Relaxed structures: Sr3BiO6

In Sr3BiO6, one Bi atom in 4 (site 2 of 2) was replaced by Sn or Sb. All runs used one cell of 40 atoms, in which the atoms and the lattice relaxed.

Sr3BiO6 (R-3), relaxed in r2SCAN+D3(BJ) (our DFT code):
{"group": "R-3", "cell": {"a": 10.087, "c": 11.759}, "sites": [["Bi", "3a", 0, 0, 0], ["Bi", "3b", 0, 0, 0.5], ["O", "18f", 0.0259, 0.8487, 0.8914], ["O", "18f", 0.0278, 0.8367, 0.4063], ["Sr", "18f", 0.0377, 0.7694, 0.2081]]}

Sr3BiO6 (R-3), relaxed in rev-vdW-DF2 (CP2K):
{"group": "R-3", "cell": {"a": 10.244, "c": 11.971}, "sites": [["Bi", "3a", 0, 0, 0], ["Bi", "3b", 0, 0, 0.5], ["O", "18f", 0.0265, 0.8486, 0.8895], ["O", "18f", 0.0285, 0.8342, 0.4067], ["Sr", "18f", 0.0376, 0.7701, 0.2086]]}

Sn substituting for Bi (site 2 of 2) in Sr3BiO6 (R-3), 1 in 4, relaxed in r2SCAN (our DFT code):
{"group": "R-3", "cell": {"a": 10.105, "c": 23.561}, "sites": [["Bi", "3b", 0, 0, 0.5], ["Bi", "6c", 0, 0, 0.2499], ["O", "18f", 0.026, 0.8491, 0.3044], ["O", "18f", 0.0262, 0.8488, 0.8042], ["O", "18f", 0.0276, 0.8363, 0.5467], ["O", "18f", 0.0279, 0.8398, 0.0456], ["Sn", "3a", 0, 0, 0], ["Sr", "18f", 0.0377, 0.7702, 0.1452], ["Sr", "18f", 0.0381, 0.7691, 0.6459]]}

Sn substituting for Bi (site 2 of 2) in Sr3BiO6 (R-3), 1 in 4, relaxed in PBEsol (our DFT code):
{"group": "R-3", "cell": {"a": 10.049, "c": 23.481}, "sites": [["Bi", "3b", 0, 0, 0.5], ["Bi", "6c", 0, 0, 0.2499], ["O", "18f", 0.0263, 0.8485, 0.305], ["O", "18f", 0.0264, 0.8481, 0.8049], ["O", "18f", 0.028, 0.8345, 0.5467], ["O", "18f", 0.0286, 0.8382, 0.0455], ["Sn", "3a", 0, 0, 0], ["Sr", "18f", 0.0376, 0.7704, 0.1449], ["Sr", "18f", 0.0382, 0.7692, 0.6458]]}

Sn substituting for Bi (site 2 of 2) in Sr3BiO6 (R-3), 1 in 4, relaxed in r2SCAN+D3(BJ) (our DFT code):
{"group": "R-3", "cell": {"a": 10.069, "c": 23.463}, "sites": [["Bi", "3b", 0, 0, 0.5], ["Bi", "6c", 0, 0, 0.2499], ["O", "18f", 0.0261, 0.8489, 0.3045], ["O", "18f", 0.0263, 0.8486, 0.8044], ["O", "18f", 0.0268, 0.8356, 0.5468], ["O", "18f", 0.0273, 0.8393, 0.0457], ["Sn", "3a", 0, 0, 0], ["Sr", "18f", 0.0379, 0.77, 0.1452], ["Sr", "18f", 0.0382, 0.769, 0.6459]]}

Sn substituting for Bi (site 2 of 2) in Sr3BiO6 (R-3), 1 in 4, relaxed in rev-vdW-DF2 (CP2K):
{"group": "R-3", "cell": {"a": 10.221, "c": 23.883}, "sites": [["Bi", "3b", 0, 0, 0.5], ["Bi", "6c", 0, 0, 0.25], ["O", "18f", 0.0267, 0.8488, 0.3056], ["O", "18f", 0.0269, 0.8484, 0.8051], ["O", "18f", 0.0276, 0.8374, 0.0457], ["O", "18f", 0.0277, 0.8332, 0.5466], ["Sn", "3a", 0, 0, 0], ["Sr", "18f", 0.0375, 0.7709, 0.1449], ["Sr", "18f", 0.0384, 0.7695, 0.6456]]}

Sb substituting for Bi (site 2 of 2) in Sr3BiO6 (R-3), 1 in 4, relaxed in r2SCAN (our DFT code):
{"group": "R-3", "cell": {"a": 10.073, "c": 23.572}, "sites": [["Bi", "3b", 0, 0, 0.5], ["Bi", "6c", 0, 0, 0.251], ["O", "18f", 0.0258, 0.8484, 0.3054], ["O", "18f", 0.0263, 0.8473, 0.0457], ["O", "18f", 0.0266, 0.8483, 0.8031], ["O", "18f", 0.0282, 0.8361, 0.5468], ["Sb", "3a", 0, 0, 0], ["Sr", "18f", 0.0377, 0.7719, 0.1454], ["Sr", "18f", 0.0384, 0.7687, 0.6455]]}

Sb substituting for Bi (site 2 of 2) in Sr3BiO6 (R-3), 1 in 4, relaxed in PBEsol (our DFT code):
{"group": "R-3", "cell": {"a": 10.018, "c": 23.496}, "sites": [["Bi", "3b", 0, 0, 0.5], ["Bi", "6c", 0, 0, 0.251], ["O", "18f", 0.026, 0.8477, 0.306], ["O", "18f", 0.0268, 0.8476, 0.8037], ["O", "18f", 0.0269, 0.8455, 0.0458], ["O", "18f", 0.0287, 0.8344, 0.5467], ["Sb", "3a", 0, 0, 0], ["Sr", "18f", 0.0376, 0.7721, 0.1452], ["Sr", "18f", 0.0384, 0.769, 0.6453]]}

Sb substituting for Bi (site 2 of 2) in Sr3BiO6 (R-3), 1 in 4, relaxed in r2SCAN+D3(BJ) (our DFT code):
{"group": "R-3", "cell": {"a": 10.039, "c": 23.462}, "sites": [["Bi", "3b", 0, 0, 0.5], ["Bi", "6c", 0, 0, 0.251], ["O", "18f", 0.0255, 0.8465, 0.0458], ["O", "18f", 0.0259, 0.8483, 0.3056], ["O", "18f", 0.0266, 0.8481, 0.8032], ["O", "18f", 0.0275, 0.8354, 0.5469], ["Sb", "3a", 0, 0, 0], ["Sr", "18f", 0.0379, 0.7717, 0.1454], ["Sr", "18f", 0.0386, 0.7685, 0.6456]]}

Sb substituting for Bi (site 2 of 2) in Sr3BiO6 (R-3), 1 in 4, relaxed in rev-vdW-DF2 (CP2K):
{"group": "R-3", "cell": {"a": 10.199, "c": 23.884}, "sites": [["Bi", "3b", 0, 0, 0.5], ["Bi", "6c", 0, 0, 0.2511], ["O", "18f", 0.0261, 0.8477, 0.3064], ["O", "18f", 0.0271, 0.8439, 0.0459], ["O", "18f", 0.0272, 0.8476, 0.8039], ["O", "18f", 0.0286, "5/6", 0.5467], ["Sb", "3a", 0, 0, 0], ["Sr", "18f", 0.0376, 0.7725, 0.1453], ["Sr", "18f", 0.0383, 0.7691, 0.6454]]}
